BaIrPdIn2 (P4/nmm)

The starting structure is a calculated one from the Open Quantum Materials Database.

The geometry is from r2SCAN (our DFT code, 500 eV cutoff) under symmetry constraints. Single-point runs followed with the hybrid HSE06 (our DFT code). Values from PBEsol (our DFT code) and the machine-learned potential PET-OMat-S follow a separate relaxation.

Computing times, on virtual CPUs of a shared AMD EPYC server
Method | k-points | One run
r2SCAN (our DFT code) | 7×7×3 | 57 s on 1 CPU
r2SCAN (VASP) | 7×7×3 | not given
PBEsol (our DFT code) | 7×7×3 | 28 s on 1 CPU
r2SCAN+SOC (our DFT code) | 7×7×3 | 65 s on 2 CPUs
HSE06 (our DFT code) | 7×7×3 | 64 s on 8 CPUs
HSEsol+SOC (our DFT code) | 7×7×3 | 6.4 min on 16 CPUs
PET-OMat-S | n/a | under 1 s on 1 CPU
One run is the wall time to compute the 10-atom cell from scratch, at fixed geometry with those k-points, plus any analysis of its bands, orbitals and charges, which differs between methods.

HSE06 tends to make a metal's bands too wide and its moments too large, so a GGA is often nearer to measurement. The density of states is a broadened average over interpolated bands, and can be 20% or more from the value at the Fermi level itself.

The crystal is tetragonal (P4/nmm). Its primitive cell in fractional coordinates:
a, b, c = 4.753, 4.753, 10.684 Å; α, β, γ = 90°, 90°, 90°
Pd 0 0 0
Pd 0.5 0.5 0
In 0 0 0.5
In 0.5 0.5 0.5
In 0.5 0 0.8781
In 0 0.5 0.1219
Ba 0.5 0 0.2434
Ba 0 0.5 0.7566
Ir 0.5 0 0.627
Ir 0 0.5 0.373

At 0 K, PBEsol finds a vibration that is very soft or unstable.

Property | r2SCAN | HSE06 | PBEsol | PET-OMat-S
Formation energy (eV/atom) | −0.511 | n/a | −0.393 | −0.423
Volume per atom (Å³) | 24.14 | n/a | 23.46 | 24.83
Density of states at E_F (states/eV per atom) | 0.52 | 0.45 | 0.55 | n/a
Highest phonon at Γ (cm⁻¹) | n/a | n/a | 174 | 161

It has no band gap in r2SCAN. It has none in HSE06 or HSEsol+SOC either.